Relaxed structures: C10H5F5Fe

Hydrostatic pressure was applied to C10H5F5Fe. The atoms and the lattice relaxed at each pressure.

C10H5F5Fe (P21/m), relaxed in HSE06+D3 (VASP) (doubtful: two programs disagree under rVV10):
{"group": "P2_1/m", "cell": {"a": 6.726, "b": 10.52, "c": 6.978, "beta": 111.63}, "sites": [["C", "2e", 0.1964, 0.25, 0.5863], ["C", "2e", 0.3157, 0.75, 0.4001], ["C", "4f", 0.1945, 0.6827, 0.0639], ["C", "4f", 0.2418, 0.1407, 0.7151], ["C", "4f", 0.2696, 0.6409, 0.2715], ["C", "4f", 0.3156, 0.1824, 0.9234], ["F", "2e", 0.3785, 0.75, 0.6051], ["F", "4f", 0.1232, 0.609, 0.8968], ["F", "4f", 0.2831, 0.5204, 0.3341], ["Fe", "2e", 0.4895, 0.75, 0.22], ["H", "2e", 0.1426, 0.25, 0.4203], ["H", "4f", 0.2284, 0.0434, 0.6639], ["H", "4f", 0.3674, 0.1223, 0.0581]]}

C10H5F5Fe (P21/m), relaxed in rVV10 (VASP) (doubtful: two programs disagree under rVV10):
{"group": "P2_1/m", "cell": {"a": 6.59, "b": 10.337, "c": 6.825, "beta": 111.18}, "sites": [["C", "2e", 0.1788, 0.25, 0.5784], ["C", "2e", 0.3212, 0.75, 0.4121], ["C", "4f", 0.1954, 0.6809, 0.0658], ["C", "4f", 0.2252, 0.1377, 0.7112], ["C", "4f", 0.2735, 0.6378, 0.2796], ["C", "4f", 0.3008, 0.1805, 0.9258], ["F", "2e", 0.3826, 0.75, 0.6258], ["F", "4f", 0.1157, 0.6046, 0.8915], ["F", "4f", 0.2848, 0.5123, 0.3445], ["Fe", "2e", 0.4971, 0.75, 0.2239], ["H", "2e", 0.1234, 0.25, 0.4082], ["H", "4f", 0.2115, 0.0381, 0.6587], ["H", "4f", 0.3531, 0.1192, 0.0641]]}

C10H5F5Fe (P21/m), relaxed in r2SCAN+D3(BJ) (our DFT code) (doubtful: two programs disagree under rVV10):
{"group": "P2_1/m", "cell": {"a": 6.607, "b": 10.094, "c": 7.167, "beta": 112.16}, "sites": [["C", "2e", 0.1882, 0.25, 0.5893], ["C", "2e", 0.3236, 0.75, 0.4084], ["C", "4f", 0.1891, 0.6796, 0.0785], ["C", "4f", 0.2389, 0.1357, 0.7159], ["C", "4f", 0.2723, 0.6358, 0.2822], ["C", "4f", 0.3215, 0.1794, 0.9203], ["F", "2e", 0.3923, 0.75, 0.6091], ["F", "4f", 0.111, 0.6033, 0.915], ["F", "4f", 0.2869, 0.5102, 0.3436], ["Fe", "2e", 0.489, 0.75, 0.2267], ["H", "2e", 0.1281, 0.25, 0.4269], ["H", "4f", 0.2235, 0.0342, 0.666], ["H", "4f", 0.3786, 0.1169, 0.052]]}

C10H5F5Fe (P21/m), at 1 GPa, relaxed in HSE06+D3 (VASP) (doubtful: two programs disagree under rVV10):
{"group": "P2_1/m", "cell": {"a": 6.597, "b": 9.948, "c": 7.04, "beta": 112.89}, "sites": [["C", "2e", 0.1814, 0.25, 0.5838], ["C", "2e", 0.3231, 0.75, 0.4104], ["C", "4f", 0.1876, 0.679, 0.0745], ["C", "4f", 0.2337, 0.1346, 0.7128], ["C", "4f", 0.2718, 0.6346, 0.2819], ["C", "4f", 0.3188, 0.1786, 0.9211], ["F", "2e", 0.3921, 0.75, 0.6154], ["F", "4f", 0.1093, 0.6022, 0.9067], ["F", "4f", 0.2884, 0.5073, 0.3441], ["Fe", "2e", 0.4925, 0.75, 0.2277], ["H", "2e", 0.119, 0.25, 0.4179], ["H", "4f", 0.2176, 0.0316, 0.6619], ["H", "4f", 0.3783, 0.1154, 0.0559]]}

C10H5F5Fe (P21/m), at 1 GPa, relaxed in rVV10 (VASP) (doubtful: two programs disagree under rVV10):
{"group": "P2_1/m", "cell": {"a": 6.495, "b": 10.055, "c": 6.79, "beta": 111.79}, "sites": [["C", "2e", 0.1685, 0.25, 0.5725], ["C", "2e", 0.3253, 0.75, 0.4178], ["C", "4f", 0.194, 0.6791, 0.0686], ["C", "4f", 0.2172, 0.1346, 0.7066], ["C", "4f", 0.2756, 0.6347, 0.284], ["C", "4f", 0.2969, 0.1786, 0.9231], ["F", "2e", 0.3882, 0.75, 0.6333], ["F", "4f", 0.1108, 0.6015, 0.8921], ["F", "4f", 0.2882, 0.5055, 0.3485], ["Fe", "2e", 0.4986, 0.25, 0.7717], ["H", "2e", 0.1106, 0.25, 0.4009], ["H", "4f", 0.2029, 0.0323, 0.6538], ["H", "4f", 0.3523, 0.1158, 0.0628]]}

C10H5F5Fe (P21/m), at 1 GPa, relaxed in r2SCAN+D3(BJ) (our DFT code) (doubtful: two programs disagree under rVV10):
{"group": "P2_1/m", "cell": {"a": 6.497, "b": 9.751, "c": 7.075, "beta": 112.98}, "sites": [["C", "2e", 0.1761, 0.25, 0.5824], ["C", "2e", 0.3275, 0.75, 0.4153], ["C", "4f", 0.1861, 0.6773, 0.0794], ["C", "4f", 0.2303, 0.1318, 0.7115], ["C", "4f", 0.2738, 0.6318, 0.2867], ["C", "4f", 0.3187, 0.1769, 0.9197], ["F", "2e", 0.3986, 0.75, 0.6197], ["F", "4f", 0.1043, 0.5996, 0.9118], ["F", "4f", 0.29, 0.5018, 0.3486], ["Fe", "2e", 0.493, 0.75, 0.2308], ["H", "2e", 0.1121, 0.25, 0.417], ["H", "4f", 0.2137, 0.0267, 0.6608], ["H", "4f", 0.3802, 0.1123, 0.0539]]}

C10H5F5Fe (P21/m), at 2 GPa, relaxed in HSE06+D3 (VASP) (doubtful: two programs disagree under rVV10):
{"group": "P2_1/m", "cell": {"a": 6.508, "b": 9.777, "c": 6.951, "beta": 113.09}, "sites": [["C", "2e", 0.1745, 0.25, 0.5787], ["C", "2e", 0.3238, 0.75, 0.4143], ["C", "4f", 0.1863, 0.6779, 0.0739], ["C", "4f", 0.2278, 0.1326, 0.7095], ["C", "4f", 0.2719, 0.6327, 0.284], ["C", "4f", 0.3147, 0.1774, 0.9207], ["F", "2e", 0.3928, 0.75, 0.6221], ["F", "4f", 0.1068, 0.6004, 0.9033], ["F", "4f", 0.2894, 0.503, 0.3465], ["Fe", "2e", 0.4951, 0.75, 0.2299], ["H", "2e", 0.1114, 0.25, 0.4105], ["H", "4f", 0.2116, 0.028, 0.658], ["H", "4f", 0.3759, 0.1132, 0.0574]]}

C10H5F5Fe (P21/m), at 2 GPa, relaxed in rVV10 (VASP) (doubtful: two programs disagree under rVV10):
{"group": "P2_1/m", "cell": {"a": 6.441, "b": 9.771, "c": 6.821, "beta": 112.49}, "sites": [["C", "2e", 0.1624, 0.25, 0.571], ["C", "2e", 0.3282, 0.75, 0.4222], ["C", "4f", 0.1899, 0.6772, 0.0732], ["C", "4f", 0.2146, 0.1313, 0.7052], ["C", "4f", 0.2761, 0.6314, 0.2884], ["C", "4f", 0.3001, 0.1766, 0.9218], ["F", "2e", 0.3935, 0.75, 0.6377], ["F", "4f", 0.1032, 0.5986, 0.8957], ["F", "4f", 0.2909, 0.0016, 0.3522], ["Fe", "2e", 0.4981, 0.25, 0.7681], ["H", "2e", 0.1006, 0.25, 0.3994], ["H", "4f", 0.199, 0.0261, 0.6525], ["H", "4f", 0.3596, 0.112, 0.0615]]}

C10H5F5Fe (P21/m), at 2 GPa, relaxed in r2SCAN+D3(BJ) (our DFT code) (doubtful: two programs disagree under rVV10):
{"group": "P2_1/m", "cell": {"a": 6.428, "b": 9.536, "c": 7.012, "beta": 113.35}, "sites": [["C", "2e", 0.1697, 0.25, 0.5789], ["C", "2e", 0.3295, 0.75, 0.4195], ["C", "4f", 0.1842, 0.6758, 0.0801], ["C", "4f", 0.226, 0.1292, 0.7095], ["C", "4f", 0.2744, 0.6291, 0.2895], ["C", "4f", 0.3178, 0.1753, 0.9201], ["F", "2e", 0.401, 0.75, 0.6261], ["F", "4f", 0.1001, 0.5974, 0.9098], ["F", "4f", 0.2918, 0.0038, 0.3516], ["Fe", "2e", 0.4951, 0.75, 0.2331], ["H", "2e", 0.1034, 0.25, 0.4116], ["H", "4f", 0.2086, 0.0218, 0.6583], ["H", "4f", 0.382, 0.1093, 0.0558]]}

C10H5F5Fe (P21/m), at 3 GPa, relaxed in HSE06+D3 (VASP) (doubtful: two programs disagree under rVV10):
{"group": "P2_1/m", "cell": {"a": 6.435, "b": 9.621, "c": 6.893, "beta": 113.09}, "sites": [["C", "2e", 0.1696, 0.25, 0.5771], ["C", "2e", 0.3247, 0.75, 0.4183], ["C", "4f", 0.1846, 0.6768, 0.0753], ["C", "4f", 0.2244, 0.1308, 0.709], ["C", "4f", 0.272, 0.6308, 0.2869], ["C", "4f", 0.3139, 0.1763, 0.922], ["F", "2e", 0.3937, 0.75, 0.6276], ["F", "4f", 0.1035, 0.5989, 0.9027], ["F", "4f", 0.2901, 0.0009, 0.3497], ["Fe", "2e", 0.4965, 0.75, 0.2316], ["H", "2e", 0.1046, 0.25, 0.4075], ["H", "4f", 0.2077, 0.0245, 0.6572], ["H", "4f", 0.3772, 0.111, 0.0597]]}

C10H5F5Fe (P21/m), at 3 GPa, relaxed in rVV10 (VASP) (doubtful: two programs disagree under rVV10):
{"group": "P2_1/m", "cell": {"a": 6.383, "b": 9.651, "c": 6.772, "beta": 112.46}, "sites": [["C", "2e", 0.1577, 0.25, 0.5689], ["C", "2e", 0.3302, 0.75, 0.4258], ["C", "4f", 0.1895, 0.6765, 0.0746], ["C", "4f", 0.2107, 0.13, 0.704], ["C", "4f", 0.2772, 0.6299, 0.2909], ["C", "4f", 0.2977, 0.1757, 0.922], ["F", "2e", 0.395, 0.75, 0.6426], ["F", "4f", 0.1009, 0.5979, 0.8954], ["F", "4f", 0.2926, 0.0048, 0.3542], ["Fe", "2e", 0.4959, 0.25, 0.7663], ["H", "2e", 0.0949, 0.25, 0.3961], ["H", "4f", 0.1948, 0.0236, 0.651], ["H", "4f", 0.3582, 0.1106, 0.0626]]}

C10H5F5Fe (P21/m), at 3 GPa, relaxed in r2SCAN+D3(BJ) (our DFT code) (doubtful: two programs disagree under rVV10):
{"group": "P2_1/m", "cell": {"a": 6.369, "b": 9.377, "c": 6.963, "beta": 113.43}, "sites": [["C", "2e", 0.1654, 0.25, 0.5778], ["C", "2e", 0.3302, 0.75, 0.423], ["C", "4f", 0.182, 0.6748, 0.0814], ["C", "4f", 0.2235, 0.1273, 0.7093], ["C", "4f", 0.2742, 0.6271, 0.292], ["C", "4f", 0.3184, 0.1741, 0.9215], ["F", "2e", 0.4017, 0.75, 0.6311], ["F", "4f", 0.0966, 0.5961, 0.9089], ["F", "4f", 0.2928, 0.0081, 0.3542], ["Fe", "2e", 0.4959, 0.75, 0.2348], ["H", "2e", 0.0968, 0.25, 0.4093], ["H", "4f", 0.2055, 0.0181, 0.6579], ["H", "4f", 0.3848, 0.107, 0.058]]}
